Relaxed structures: VCoSb

In VCoSb, one V atom in 8 was replaced by Mo, Ta or W. All runs used one cell of 24 atoms, in which the atoms and the lattice relaxed.

Mo substituting for V in VCoSb (F-43m), 1 in 8, spin-polarized, relaxed in PBEsol (VASP):
{"group": "F-43m", "cell": {"a": 11.526}, "sites": [["Co", "16e", 0.1231, 0.1231, 0.1231], ["Co", "16e", 0.1258, 0.1258, 0.6258], ["Mo", "4a", 0, 0, 0], ["Sb", "4c", 0.25, 0.25, 0.25], ["Sb", "4d", 0.25, 0.25, 0.75], ["Sb", "24f", 0, 0, 0.2527], ["V", "4b", 0, 0, 0.5], ["V", "24g", 0.0007, 0.25, 0.75]]}

Ta substituting for V in VCoSb (F-43m), 1 in 8, spin-polarized, relaxed in PBEsol (VASP):
{"group": "F-43m", "cell": {"a": 11.544}, "sites": [["Co", "16e", 0.1236, 0.1236, 0.1236], ["Co", "16e", 0.127, 0.127, 0.627], ["Sb", "4c", 0.25, 0.25, 0.25], ["Sb", "4d", 0.25, 0.25, 0.75], ["Sb", "24f", 0, 0, 0.254], ["Ta", "4a", 0, 0, 0], ["V", "4b", 0, 0, 0.5], ["V", "24g", 0.0007, 0.25, 0.75]]}

W substituting for V in VCoSb (F-43m), 1 in 8, spin-polarized, relaxed in PBEsol (VASP):
{"group": "F-43m", "cell": {"a": 11.533}, "sites": [["Co", "16e", 0.1214, 0.1214, 0.1214], ["Co", "16e", 0.1265, 0.1265, 0.6265], ["Sb", "4c", 0.25, 0.25, 0.25], ["Sb", "4d", 0.25, 0.25, 0.75], ["Sb", "24f", 0, 0, 0.2537], ["V", "4b", 0, 0, 0.5], ["V", "24g", 0.0009, 0.25, 0.75], ["W", "4a", 0, 0, 0]]}
